Computed properties of GaYN2 (P-4m2)

GaYN2 was modelled from GaAlN2 (Pmn21; itself made from GaN by substitution) by relaxing it anew from a structure of space group P-4m2, then replacing Al by Y.

How was it computed?
PBE: plane-wave DFT (VASP), gave the structure
HSE06@PBE: hybrid DFT (GPAW), at the PBE geometry
PET-OMat-S: machine-learned potential, relaxed for itself
r2SCAN: meta-GGA DFT (our DFT code), relaxed for itself

The HSE06@PBE k-mesh misses a band edge, which was reached by a step of 0.12 eV along the PBE bands.

Where are the atoms?
data_GaYN2
_symmetry_space_group_name_H-M 'P-4m2'
_symmetry_Int_Tables_number 115
_cell_length_a 3.5
_cell_length_b 3.5
_cell_length_c 4.883
_cell_angle_alpha 90
_cell_angle_beta 90
_cell_angle_gamma 90
loop_
_atom_site_label
_atom_site_fract_x
_atom_site_fract_y
_atom_site_fract_z
N1 0 0.5 0.2163
Y1 0.5 0.5 0.5
Ga1 0 0 0

Y has 4 N at 2.23 Å; Ga has 4 N at 2.04 Å.

What does the calculation predict?
Property | Method and value
Band gap (eV) | PBE gives 0.39, HSE06@PBE gives 1.49, r2SCAN gives 0.80
Formation energy (eV/atom) | PBE gives −0.791, PET-OMat-S gives −0.854
Volume per atom (Å³) | PBE gives 14.95, PET-OMat-S gives 14.95, r2SCAN gives 14.62
Mean static permittivity | PBE gives 14.0
Bulk modulus (GPa) | PBE gives 125, PET-OMat-S gives 120
Harmonic-mean electron mass (m_e) | PBE gives 0.215, r2SCAN gives 0.231
Harmonic-mean hole mass (m_e) | PBE gives 1.46, r2SCAN gives 1.40

In PBE the gap is indirect; the valence edge is mainly N p.

What is known of its stability?
At 0 K, PBE finds no imaginary vibration at the zone centre.

Computing times, on virtual CPUs of a shared Intel Xeon (Granite Rapids) server
Method | k-points | One run
PBE (VASP) | 9×9×6 | not given
r2SCAN (our DFT code) | 9×9×6 | 2 min on 1 CPU
HSE06@PBE (GPAW) | 5×5×4 | not given
PET-OMat-S | n/a | under 1 s on 1 CPU
One run is the wall time to compute the 4-atom cell from scratch, at fixed geometry with those k-points, plus any analysis of its bands, orbitals and charges, which differs between methods.